Relaxed structures: Nb2V2C3

In Nb2V2C3, one C atom in 12 (site 1 of 3) was replaced by B or N. All runs used one cell of 28 atoms, in which the atoms and the lattice relaxed.

Nb2V2C3 (R3m), relaxed in PBEsol:
{"group": "R3m", "cell": {"a": 3.041, "c": 28.65}, "sites": [["C", "3a", 0, 0, 0.0802], ["C", "3a", 0, 0, 0.5073], ["C", "3a", 0, 0, 0.9989], ["Nb", "3a", 0, 0, 0.6238], ["Nb", "3a", 0, 0, 0.7932], ["V", "3a", 0, 0, 0.2083], ["V", "3a", 0, 0, 0.3732]]}

Nb2V2C3 (R3m), relaxed in r2SCAN+SOC:
{"group": "R3m", "cell": {"a": 3.059, "c": 28.917}, "sites": [["C", "3a", 0, 0, 0.0015], ["C", "3a", 0, 0, 0.4927], ["C", "3a", 0, 0, 0.9195], ["Nb", "3a", 0, 0, 0.2068], ["Nb", "3a", 0, 0, 0.3762], ["V", "3a", 0, 0, 0.6267], ["V", "3a", 0, 0, 0.7917]]}

Nb2V2C3 (R3m), relaxed in HISS:
{"group": "R3m", "cell": {"a": 3.013, "c": 28.85}, "sites": [["C", "3a", 0, 0, 0.0803], ["C", "3a", 0, 0, 0.5072], ["C", "3a", 0, 0, 0.9991], ["Nb", "3a", 0, 0, 0.6241], ["Nb", "3a", 0, 0, 0.7934], ["V", "3a", 0, 0, 0.2084], ["V", "3a", 0, 0, 0.3725]]}

B substituting for C (site 1 of 3) in Nb2V2C3 (R3m), 1 in 12, relaxed in r2SCAN:
{"group": "R3m", "cell": {"a": 6.154, "c": 28.777}, "sites": [["B", "3a", 0, 0, 0.4893], ["C", "3a", 0, 0, 0.0012], ["C", "3a", 0, 0, 0.9197], ["C", "9b", 0.0002, 0.5001, 0.9201], ["C", "9b", 0.0006, 0.5003, 0.4933], ["C", "9b", 0.0021, 0.501, 0.0017], ["Nb", "3a", 0, 0, 0.2078], ["Nb", "3a", 0, 0, 0.3772], ["Nb", "9b", 0.0001, 0.5001, 0.3756], ["Nb", "9b", 0.0003, 0.5002, 0.2075], ["V", "3a", 0, 0, 0.6258], ["V", "3a", 0, 0, 0.7923], ["V", "9b", 0.0161, 0.5081, 0.791], ["V", "9b", 0.1673, 0.3345, 0.9597]]}

B substituting for C (site 1 of 3) in Nb2V2C3 (R3m), 1 in 12, relaxed in PBEsol:
{"group": "R3m", "cell": {"a": 6.118, "c": 28.504}, "sites": [["B", "3a", 0, 0, 0.9895], ["C", "3a", 0, 0, 0.4201], ["C", "3a", 0, 0, 0.5008], ["C", "9b", 0.0002, 0.5001, 0.4203], ["C", "9b", 0.0007, 0.5003, 0.9933], ["C", "9b", 0.0018, 0.5009, 0.5012], ["Nb", "3a", 0, 0, 0.7077], ["Nb", "3a", 0, 0, 0.8771], ["Nb", "9b", 0, 0.5, 0.8757], ["Nb", "9b", 0.1669, 0.3339, 0.041], ["V", "3a", 0, 0, 0.126], ["V", "3a", 0, 0, 0.2923], ["V", "9b", 0.0161, 0.5081, 0.2909], ["V", "9b", 0.1672, 0.3345, 0.4598]]}

B substituting for C (site 1 of 3) in Nb2V2C3 (R3m), 1 in 12, relaxed in r2SCAN+SOC:
{"group": "R3m", "cell": {"a": 6.154, "c": 28.775}, "sites": [["B", "3a", 0, 0, 0.5107], ["C", "3a", 0, 0, 0.0803], ["C", "3a", 0, 0, 0.9988], ["C", "9b", 0.1668, 0.3336, 0.4133], ["C", "9b", 0.167, 0.334, 0.84], ["C", "9b", 0.1677, 0.3355, 0.3317], ["Nb", "3a", 0, 0, 0.6228], ["Nb", "3a", 0, 0, 0.7922], ["Nb", "9b", 0.1667, 0.3335, 0.9577], ["Nb", "9b", 0.1668, 0.3337, 0.1258], ["V", "3a", 0, 0, 0.2077], ["V", "3a", 0, 0, 0.3742], ["V", "9b", 0.0012, 0.5006, 0.3737], ["V", "9b", 0.1748, 0.3495, 0.5423]]}

B substituting for C (site 1 of 3) in Nb2V2C3 (R3m), 1 in 12, relaxed in HSE06:
{"group": "R3m", "cell": {"a": 6.11, "c": 28.582}, "sites": [["B", "3a", 0, 0, 0.0109], ["C", "3a", 0, 0, 0.4993], ["C", "3a", 0, 0, 0.5798], ["C", "9b", 0.1668, 0.3336, 0.9128], ["C", "9b", 0.1669, 0.3339, 0.3401], ["C", "9b", 0.1678, 0.3356, 0.8321], ["Nb", "3a", 0, 0, 0.123], ["Nb", "3a", 0, 0, 0.292], ["Nb", "9b", 0, 0.5, 0.2922], ["Nb", "9b", 0.1668, 0.3335, 0.458], ["V", "3a", 0, 0, 0.7076], ["V", "3a", 0, 0, 0.8741], ["V", "9b", 0.0016, 0.5008, 0.8736], ["V", "9b", 0.1749, 0.3498, 0.0423]]}

B substituting for C (site 1 of 3) in Nb2V2C3 (R3m), 1 in 12, relaxed in HISS:
{"group": "R3m", "cell": {"a": 6.078, "c": 28.559}, "sites": [["B", "3a", 0, 0, 0.011], ["C", "3a", 0, 0, 0.4995], ["C", "3a", 0, 0, 0.5797], ["C", "9b", 0.1668, 0.3336, 0.9127], ["C", "9b", 0.1669, 0.3338, 0.3401], ["C", "9b", 0.1679, 0.3358, 0.8322], ["Nb", "3a", 0, 0, 0.1229], ["Nb", "3a", 0, 0, 0.2919], ["Nb", "9b", 0.0001, 0.5, 0.2922], ["Nb", "9b", 0.1668, 0.3336, 0.4582], ["V", "3a", 0, 0, 0.7077], ["V", "3a", 0, 0, 0.874], ["V", "9b", 0.0019, 0.501, 0.8734], ["V", "9b", 0.1748, 0.3496, 0.0424]]}

N substituting for C (site 1 of 3) in Nb2V2C3 (R3m), 1 in 12, relaxed in r2SCAN:
{"group": "R3m", "cell": {"a": 6.099, "c": 28.999}, "sites": [["C", "3a", 0, 0, 0.419], ["C", "3a", 0, 0, 0.5015], ["C", "9b", 0.0004, 0.5002, 0.9925], ["C", "9b", 0.1668, 0.3336, 0.7524], ["C", "9b", 0.1669, 0.3339, 0.8348], ["N", "3a", 0, 0, 0.994], ["Nb", "3a", 0, 0, 0.7061], ["Nb", "3a", 0, 0, 0.876], ["Nb", "9b", 0.1668, 0.3336, 0.2098], ["Nb", "9b", 0.1682, 0.3364, 0.0397], ["V", "3a", 0, 0, 0.1271], ["V", "3a", 0, 0, 0.2915], ["V", "9b", 0.0004, 0.5002, 0.1271], ["V", "9b", 0.1697, 0.3395, 0.6253]]}

N substituting for C (site 1 of 3) in Nb2V2C3 (R3m), 1 in 12, relaxed in PBEsol:
{"group": "R3m", "cell": {"a": 6.063, "c": 28.729}, "sites": [["C", "3a", 0, 0, 0.4192], ["C", "3a", 0, 0, 0.5013], ["C", "9b", 0.0003, 0.5002, 0.9924], ["C", "9b", 0.1668, 0.3336, 0.7528], ["C", "9b", 0.1669, 0.3338, 0.8345], ["N", "3a", 0, 0, 0.9937], ["Nb", "3a", 0, 0, 0.7063], ["Nb", "3a", 0, 0, 0.8761], ["Nb", "9b", 0.1668, 0.3335, 0.2098], ["Nb", "9b", 0.1679, 0.3357, 0.0398], ["V", "3a", 0, 0, 0.1271], ["V", "3a", 0, 0, 0.2914], ["V", "9b", 0.0006, 0.5003, 0.1271], ["V", "9b", 0.1699, 0.3397, 0.6254]]}

N substituting for C (site 1 of 3) in Nb2V2C3 (R3m), 1 in 12, relaxed in r2SCAN+SOC:
{"group": "R3m", "cell": {"a": 6.099, "c": 28.997}, "sites": [["C", "3a", 0, 0, 0.419], ["C", "3a", 0, 0, 0.5015], ["C", "9b", 0.0004, 0.5002, 0.9925], ["C", "9b", 0.1668, 0.3336, 0.7524], ["C", "9b", 0.1669, 0.3339, 0.8348], ["N", "3a", 0, 0, 0.994], ["Nb", "3a", 0, 0, 0.7061], ["Nb", "3a", 0, 0, 0.876], ["Nb", "9b", 0.1668, 0.3336, 0.2098], ["Nb", "9b", 0.1682, 0.3364, 0.0397], ["V", "3a", 0, 0, 0.1271], ["V", "3a", 0, 0, 0.2915], ["V", "9b", 0.0004, 0.5002, 0.1271], ["V", "9b", 0.1697, 0.3395, 0.6253]]}

N substituting for C (site 1 of 3) in Nb2V2C3 (R3m), 1 in 12, relaxed in HSE06:
{"group": "R3m", "cell": {"a": 6.051, "c": 28.834}, "sites": [["C", "3a", 0, 0, 0.4989], ["C", "3a", 0, 0, 0.5808], ["C", "9b", 0.0003, 0.5001, 0.5807], ["C", "9b", 0.0005, 0.5002, 0.4989], ["C", "9b", 0.1669, 0.3337, 0.3407], ["N", "3a", 0, 0, 0.0059], ["Nb", "3a", 0, 0, 0.1243], ["Nb", "3a", 0, 0, 0.2939], ["Nb", "9b", 0.0004, 0.5002, 0.1238], ["Nb", "9b", 0.0027, 0.5013, 0.2938], ["V", "3a", 0, 0, 0.7084], ["V", "3a", 0, 0, 0.8727], ["V", "9b", 0.006, 0.503, 0.708], ["V", "9b", 0.1669, 0.3338, 0.2058]]}

N substituting for C (site 1 of 3) in Nb2V2C3 (R3m), 1 in 12, relaxed in HISS:
{"group": "R3m", "cell": {"a": 6.024, "c": 28.758}, "sites": [["C", "3a", 0, 0, 0.4989], ["C", "3a", 0, 0, 0.5807], ["C", "9b", 0.0004, 0.5002, 0.5806], ["C", "9b", 0.0006, 0.5003, 0.499], ["C", "9b", 0.1668, 0.3337, 0.3408], ["N", "3a", 0, 0, 0.0056], ["Nb", "3a", 0, 0, 0.1244], ["Nb", "3a", 0, 0, 0.2939], ["Nb", "9b", 0.0004, 0.5002, 0.1237], ["Nb", "9b", 0.0028, 0.5014, 0.2938], ["V", "3a", 0, 0, 0.7084], ["V", "3a", 0, 0, 0.8727], ["V", "9b", 0.0062, 0.5031, 0.7081], ["V", "9b", 0.167, 0.334, 0.2058]]}
